Relaxed structures: Na2BaSrB2O6

Biaxial strain was applied to Na2BaSrB2O6 in the (100) plane. Positive strain is tensile. Indices refer to the conventional cell of the ordered crystal (Cm). The atoms and the rest of the lattice relaxed, so that the only stress is the imposed one.

Na2BaSrB2O6 (Cm), relaxed in HSE06 (VASP):
{"group": "Cm", "cell": {"a": 9.387, "b": 5.486, "c": 6.16, "beta": 100.69}, "sites": [["B", "2a", 0.1655, 0.5, 0.2508], ["B", "2a", 0.3362, 0, 0.75], ["Ba", "2a", 0.1686, 0.5, 0.7435], ["Na", "2a", 0.0008, 0, 0.0018], ["Na", "2a", 0.4951, 0.5, 0.4888], ["O", "2a", 0.2177, 0, 0.8536], ["O", "2a", 0.2969, 0.5, 0.1805], ["O", "4b", 0.0994, 0.2835, 0.2886], ["O", "4b", 0.3959, 0.2153, 0.6933], ["Sr", "2a", 0.3287, 0, 0.2674]]}

Na2BaSrB2O6 (Cm), -2% biaxial strain in the (100) plane, relaxed in HSE06 (VASP):
{"group": "Cm", "cell": {"a": 9.506, "b": 5.377, "c": 6.037, "beta": 100.47}, "sites": [["B", "2a", 0.1642, 0.5, 0.2494], ["B", "2a", 0.3332, 0, 0.7491], ["Ba", "2a", 0.3329, 0, 0.2568], ["Na", "2a", 0.0006, 0, 0.0004], ["Na", "2a", 0.0039, 0, 0.5104], ["O", "2a", 0.2017, 0, 0.8162], ["O", "2a", 0.2844, 0.5, 0.1504], ["O", "4b", 0.1043, 0.281, 0.3044], ["O", "4b", 0.399, 0.22, 0.7127], ["Sr", "2a", 0.1726, 0.5, 0.733]]}

Na2BaSrB2O6 (Cm), -2% biaxial strain in the (100) plane, relaxed in PBEsol (VASP):
{"group": "Cm", "cell": {"a": 9.47, "b": 5.356, "c": 5.976, "beta": 100.83}, "sites": [["B", "2a", 0.1658, 0.5, 0.2501], ["B", "2a", 0.3317, 0, 0.7488], ["Ba", "2a", 0.3342, 0, 0.257], ["Na", "2a", 0.0011, 0, 0.0007], ["Na", "2a", 0.0021, 0, 0.5079], ["O", "2a", 0.1994, 0, 0.8176], ["O", "2a", 0.2875, 0.5, 0.151], ["O", "4b", 0.1053, 0.2791, 0.3059], ["O", "4b", 0.398, 0.2219, 0.7113], ["Sr", "2a", 0.1717, 0.5, 0.7325]]}

Na2BaSrB2O6 (Cm), -2% biaxial strain in the (100) plane, relaxed in r2SCAN (VASP):
{"group": "Cm", "cell": {"a": 9.498, "b": 5.37, "c": 5.979, "beta": 100.34}, "sites": [["B", "2a", 0.1656, 0.5, 0.2498], ["B", "2a", 0.3317, 0, 0.7489], ["Ba", "2a", 0.3345, 0, 0.2554], ["Na", "2a", 0.0017, 0, 0.0005], ["Na", "2a", 0.003, 0, 0.5088], ["O", "2a", 0.1985, 0, 0.8129], ["O", "2a", 0.2879, 0.5, 0.1534], ["O", "4b", 0.1046, 0.2802, 0.3038], ["O", "4b", 0.3986, 0.2208, 0.7145], ["Sr", "2a", 0.1706, 0.5, 0.7337]]}

Na2BaSrB2O6 (Cm), -1% biaxial strain in the (100) plane, relaxed in HSE06 (VASP):
{"group": "Cm", "cell": {"a": 9.447, "b": 5.432, "c": 6.099, "beta": 100.6}, "sites": [["B", "2a", 0.1639, 0.5, 0.2496], ["B", "2a", 0.3339, 0, 0.7492], ["Ba", "2a", 0.3321, 0, 0.2567], ["Na", "2a", 0.0044, 0, 0.5108], ["Na", "2a", 0.4999, 0.5, 0.9994], ["O", "2a", 0.2025, 0, 0.8178], ["O", "2a", 0.2833, 0.5, 0.1485], ["O", "4b", 0.1041, 0.2828, 0.3055], ["O", "4b", 0.3999, 0.2182, 0.7121], ["Sr", "2a", 0.172, 0.5, 0.7329]]}

Na2BaSrB2O6 (Cm), -1% biaxial strain in the (100) plane, relaxed in PBEsol (VASP):
{"group": "Cm", "cell": {"a": 9.408, "b": 5.411, "c": 6.037, "beta": 101.0}, "sites": [["B", "2a", 0.1654, 0.5, 0.2504], ["B", "2a", 0.3326, 0, 0.7488], ["Ba", "2a", 0.3333, 0, 0.2569], ["Na", "2a", 0.0004, 0, 0.9999], ["Na", "2a", 0.0025, 0, 0.5083], ["O", "2a", 0.2003, 0, 0.8192], ["O", "2a", 0.2863, 0.5, 0.1491], ["O", "4b", 0.105, 0.2809, 0.307], ["O", "4b", 0.399, 0.2201, 0.7106], ["Sr", "2a", 0.1712, 0.5, 0.7322]]}

Na2BaSrB2O6 (Cm), -1% biaxial strain in the (100) plane, relaxed in r2SCAN (VASP):
{"group": "Cm", "cell": {"a": 9.441, "b": 5.425, "c": 6.04, "beta": 100.53}, "sites": [["B", "2a", 0.1653, 0.5, 0.2502], ["B", "2a", 0.3325, 0, 0.7489], ["Ba", "2a", 0.3336, 0, 0.2553], ["Na", "2a", 0.0011, 0, 0.9997], ["Na", "2a", 0.003, 0, 0.5089], ["O", "2a", 0.1992, 0, 0.8144], ["O", "2a", 0.287, 0.5, 0.1517], ["O", "4b", 0.1045, 0.2819, 0.3051], ["O", "4b", 0.3995, 0.2191, 0.7137], ["Sr", "2a", 0.1703, 0.5, 0.7333]]}

Na2BaSrB2O6 (Cm), +1% biaxial strain in the (100) plane, relaxed in HSE06 (VASP):
{"group": "Cm", "cell": {"a": 9.327, "b": 5.541, "c": 6.222, "beta": 100.74}, "sites": [["B", "2a", 0.1651, 0.5, 0.2507], ["B", "2a", 0.3362, 0, 0.7496], ["Ba", "2a", 0.1692, 0.5, 0.7439], ["Na", "2a", 0.0016, 0, 0.0035], ["Na", "2a", 0.4946, 0.5, 0.4883], ["O", "2a", 0.2187, 0, 0.8558], ["O", "2a", 0.2964, 0.5, 0.1789], ["O", "4b", 0.0987, 0.2853, 0.2891], ["O", "4b", 0.3956, 0.2135, 0.6917], ["Sr", "2a", 0.3295, 0, 0.2677]]}

Na2BaSrB2O6 (Cm), +1% biaxial strain in the (100) plane, relaxed in PBEsol (VASP):
{"group": "Cm", "cell": {"a": 9.29, "b": 5.52, "c": 6.159, "beta": 101.21}, "sites": [["B", "2a", 0.166, 0.5, 0.2511], ["B", "2a", 0.335, 0, 0.7489], ["Ba", "2a", 0.1682, 0.5, 0.7432], ["Na", "2a", 0.001, 0, 0.0024], ["Na", "2a", 0.4966, 0.5, 0.4909], ["O", "2a", 0.216, 0, 0.855], ["O", "2a", 0.298, 0.5, 0.1773], ["O", "4b", 0.0994, 0.2834, 0.2908], ["O", "4b", 0.3951, 0.2154, 0.6905], ["Sr", "2a", 0.3301, 0, 0.2684]]}

Na2BaSrB2O6 (Cm), +1% biaxial strain in the (100) plane, relaxed in r2SCAN (VASP):
{"group": "Cm", "cell": {"a": 9.328, "b": 5.535, "c": 6.162, "beta": 100.79}, "sites": [["B", "2a", 0.1664, 0.5, 0.2509], ["B", "2a", 0.3346, 0, 0.7484], ["Ba", "2a", 0.168, 0.5, 0.7449], ["Na", "2a", 0.0007, 0, 0.0049], ["Na", "2a", 0.497, 0.5, 0.4914], ["O", "2a", 0.2147, 0, 0.8517], ["O", "2a", 0.2995, 0.5, 0.1824], ["O", "4b", 0.0991, 0.2843, 0.2875], ["O", "4b", 0.3951, 0.2144, 0.6916], ["Sr", "2a", 0.3307, 0, 0.2672]]}

Na2BaSrB2O6 (Cm), +2% biaxial strain in the (100) plane, relaxed in HSE06 (VASP):
{"group": "Cm", "cell": {"a": 9.272, "b": 5.596, "c": 6.284, "beta": 100.74}, "sites": [["B", "2a", 0.1648, 0.5, 0.2506], ["B", "2a", 0.336, 0, 0.7492], ["Ba", "2a", 0.1698, 0.5, 0.7444], ["Na", "2a", 0.0024, 0, 0.0053], ["Na", "2a", 0.494, 0.5, 0.4875], ["O", "2a", 0.2198, 0, 0.8582], ["O", "2a", 0.2961, 0.5, 0.1772], ["O", "4b", 0.0983, 0.287, 0.2895], ["O", "4b", 0.3952, 0.2117, 0.6902], ["Sr", "2a", 0.3303, 0, 0.2681]]}

Na2BaSrB2O6 (Cm), +2% biaxial strain in the (100) plane, relaxed in PBEsol (VASP):
{"group": "Cm", "cell": {"a": 9.234, "b": 5.575, "c": 6.22, "beta": 101.27}, "sites": [["B", "2a", 0.1655, 0.5, 0.251], ["B", "2a", 0.3351, 0, 0.7486], ["Ba", "2a", 0.1689, 0.5, 0.7434], ["Na", "2a", 0.0017, 0, 0.004], ["Na", "2a", 0.496, 0.5, 0.4903], ["O", "2a", 0.2172, 0, 0.8572], ["O", "2a", 0.2973, 0.5, 0.1755], ["O", "4b", 0.0987, 0.2851, 0.2914], ["O", "4b", 0.395, 0.2136, 0.6892], ["Sr", "2a", 0.3307, 0, 0.2688]]}

Na2BaSrB2O6 (Cm), +2% biaxial strain in the (100) plane, relaxed in r2SCAN (VASP):
{"group": "Cm", "cell": {"a": 9.274, "b": 5.589, "c": 6.223, "beta": 100.86}, "sites": [["B", "2a", 0.1661, 0.5, 0.251], ["B", "2a", 0.3344, 0, 0.7479], ["Ba", "2a", 0.1687, 0.5, 0.7451], ["Na", "2a", 0.0015, 0, 0.006], ["Na", "2a", 0.4968, 0.5, 0.4911], ["O", "2a", 0.2156, 0, 0.8537], ["O", "2a", 0.2991, 0.5, 0.1807], ["O", "4b", 0.0986, 0.2861, 0.2883], ["O", "4b", 0.3947, 0.2126, 0.69], ["Sr", "2a", 0.3312, 0, 0.2678]]}

Na2BaSrB2O6 (Cm), +2% biaxial strain in the (100) plane, other dimensions held, relaxed in HSE06 (VASP):
{"group": "Cm", "cell": {"a": 9.394, "b": 5.596, "c": 6.284, "beta": 100.91}, "sites": [["B", "2a", 0.1641, 0.5, 0.2505], ["B", "2a", 0.3372, 0, 0.75], ["Ba", "2a", 0.1702, 0.5, 0.7435], ["Na", "2a", 0.0021, 0, 0.0044], ["Na", "2a", 0.4931, 0.5, 0.4866], ["O", "2a", 0.2216, 0, 0.8575], ["O", "2a", 0.2944, 0.5, 0.1785], ["O", "4b", 0.0984, 0.2868, 0.2891], ["O", "4b", 0.3957, 0.2119, 0.6915], ["Sr", "2a", 0.329, 0, 0.2678]]}

Na2BaSrB2O6 (Cm), +2% biaxial strain in the (100) plane, other dimensions held, relaxed in PBEsol (VASP):
{"group": "Cm", "cell": {"a": 9.354, "b": 5.575, "c": 6.22, "beta": 101.34}, "sites": [["B", "2a", 0.1652, 0.5, 0.2509], ["B", "2a", 0.336, 0, 0.7492], ["Ba", "2a", 0.1692, 0.5, 0.7426], ["Na", "2a", 0.0015, 0, 0.0032], ["Na", "2a", 0.4952, 0.5, 0.4894], ["O", "2a", 0.2186, 0, 0.8565], ["O", "2a", 0.296, 0.5, 0.1765], ["O", "4b", 0.0992, 0.285, 0.2911], ["O", "4b", 0.3953, 0.2138, 0.6904], ["Sr", "2a", 0.3295, 0, 0.2687]]}

Na2BaSrB2O6 (Cm), +2% biaxial strain in the (100) plane, other dimensions held, relaxed in r2SCAN (VASP):
{"group": "Cm", "cell": {"a": 9.391, "b": 5.589, "c": 6.223, "beta": 100.88}, "sites": [["B", "2a", 0.1655, 0.5, 0.2509], ["B", "2a", 0.3356, 0, 0.7491], ["Ba", "2a", 0.169, 0.5, 0.7447], ["Na", "2a", 0.0015, 0, 0.0037], ["Na", "2a", 0.4952, 0.5, 0.4889], ["O", "2a", 0.2175, 0, 0.8537], ["O", "2a", 0.2976, 0.5, 0.182], ["O", "4b", 0.0988, 0.2859, 0.2878], ["O", "4b", 0.3953, 0.2128, 0.6917], ["Sr", "2a", 0.3301, 0, 0.268]]}
